Computed properties of PtCoNi2Si8 (P4mm)

This crystal was modelled from RuCoNi2Si8 (P4mm; itself made from NiSi2 by substitution) by replacing Ru by Pt.

Method
The geometry is from PBE (VASP, 450 eV cutoff) under symmetry constraints. Single-point runs followed with r2SCAN (GPAW). Values from the machine-learned potential PET-OMat-S follow a separate relaxation.

Computing times, on virtual CPUs of a shared server
Method | k-points | One run
PBE (VASP) | 8×8×3 | not given
r2SCAN (GPAW) | 8×8×3 | 5.3 min on 8 CPUs
PET-OMat-S | n/a | under 1 s on 1 CPU
One run is the wall time to compute the 12-atom cell from scratch, at fixed geometry with those k-points, plus any analysis of its bands, orbitals and charges, which differs between methods.

The density of states is a broadened average over interpolated bands, and can be 20% or more from the value at the Fermi level itself. The properties listed below are for a state with no moment on Co or Ni.

Structure
data_PtCoNi2Si8
_symmetry_space_group_name_H-M 'P4mm'
_symmetry_Int_Tables_number 99
_cell_length_a 3.861
_cell_length_b 3.861
_cell_length_c 11.196
_cell_angle_alpha 90
_cell_angle_beta 90
_cell_angle_gamma 90
loop_
_atom_site_label
_atom_site_fract_x
_atom_site_fract_y
_atom_site_fract_z
Si1 0 0.5 0.1177
Si2 0 0.5 0.3599
Si3 0 0.5 0.6438
Si4 0 0.5 0.8782
Co1 0.5 0.5 0.7615
Ni1 0 0 0.0011
Ni2 0.5 0.5 0.2385
Pt1 0 0 0.4998

Stability
At 0 K, PET-OMat-S finds no imaginary vibration in a supercell of 48 atoms.

Properties
Formation energy (eV/atom): PBE gives −0.411, PET-OMat-S gives −0.404
Volume per atom (Å³): PBE gives 13.91, PET-OMat-S gives 13.87
Bulk modulus (GPa): PET-OMat-S gives 147
Density of states within 0.4 eV of E_F (states/eV per atom): PBE gives 0.22, r2SCAN gives 0.18

It has no band gap in PBE. The tight-binding model GFN1-xTB has no result, as it relaxes the crystal to another structure.